Relaxed structures: Mg3Zn2O5

One point defect at a time was put into Mg3Zn2O5: O vacancy (next to 3 Mg and 3 Zn); Mg vacancy (site 1 of 2). The perfect cell has 40 atoms. Its lattice was held, and the atoms relaxed.

A neutral O vacancy (next to 3 Mg and 3 Zn) in Mg3Zn2O5 (R-3m), 40-atom cell, relaxed in PBEsol:
{"group": "R3m", "cell": {"a": 5.993, "c": 36.632}, "sites": [["Mg", "3a", 0, 0, 0.3997], ["Mg", "3a", 0, 0, 0.5993], ["Mg", "3a", 0, 0, 0], ["Mg", "9b", 0.167, 0.3339, 0.3336], ["Mg", "9b", 0.1675, 0.3351, 0.7333], ["Mg", "9b", 0.1709, 0.3417, 0.9342], ["O", "3a", 0, 0, 0.0982], ["O", "3a", 0, 0, 0.3007], ["O", "3a", 0, 0, 0.502], ["O", "3a", 0, 0, 0.6993], ["O", "9b", 0.0002, 0.5001, 0.6994], ["O", "9b", 0.0007, 0.5003, 0.0983], ["O", "9b", 0.0032, 0.5016, 0.9016], ["O", "9b", 0.1678, 0.3355, 0.6328], ["O", "9b", 0.1682, 0.3364, 0.8322], ["Zn", "3a", 0, 0, 0.1995], ["Zn", "3a", 0, 0, 0.7991], ["Zn", "9b", 0.1688, 0.3376, 0.1333], ["Zn", "9b", 0.1775, 0.3551, 0.5351]]}

A neutral Mg vacancy (site 1 of 2) in Mg3Zn2O5 (R-3m), 40-atom cell, spin-polarized, relaxed in PBEsol:
{"group": "R3m", "cell": {"a": 5.993, "c": 36.632}, "sites": [["Mg", "3a", 0, 0, 0.5016], ["Mg", "3a", 0, 0, 0.8985], ["Mg", "9b", 0.0007, 0.5004, 0.8992], ["Mg", "9b", 0.0021, 0.5011, 0.1012], ["Mg", "9b", 0.1699, 0.3398, 0.8316], ["O", "3a", 0, 0, 0.1999], ["O", "3a", 0, 0, 0.4007], ["O", "3a", 0, 0, 0.5995], ["O", "3a", 0, 0, 0.7997], ["O", "3a", 0, 0, 0], ["O", "9b", 0.0026, 0.5013, 0.9996], ["O", "9b", 0.0218, 0.5109, 0.3977], ["O", "9b", 0.1673, 0.3346, 0.9328], ["O", "9b", 0.1674, 0.3348, 0.534], ["O", "9b", 0.175, 0.3501, 0.135], ["Zn", "3a", 0, 0, 0.3], ["Zn", "3a", 0, 0, 0.6988], ["Zn", "9b", 0.0082, 0.5041, 0.7031], ["Zn", "9b", 0.1678, 0.3355, 0.6327]]}
